Relaxed structures: Re2Pt2Se5Te3

In Re2Pt2Se5Te3, every Re atom was replaced by V or Mo. Each began in the structure of Re2Pt2Se5Te3, and the atoms and the lattice relaxed within its symmetry.

V2Pt2Se5Te3 (P3m1), spin-polarized, unstable to distortion according to a learned potential, relaxed in r2SCAN+rVV10:
{"group": "P3m1", "cell": {"a": 3.719, "c": 22.975}, "sites": [["Pt", "1a", 0, 0, 0.0024], ["Pt", "1a", 0, 0, 0.2574], ["Se", "1b", "1/3", "2/3", 0.3143], ["Se", "1b", "1/3", "2/3", 0.5496], ["Se", "1c", "2/3", "1/3", 0.2007], ["Se", "1c", "2/3", "1/3", 0.4287], ["Se", "1c", "2/3", "1/3", 0.9436], ["Te", "1b", "1/3", "2/3", 0.0676], ["Te", "1b", "1/3", "2/3", 0.821], ["Te", "1c", "2/3", "1/3", 0.6767], ["V", "1a", 0, 0, 0.4891], ["V", "1a", 0, 0, 0.7491]]}
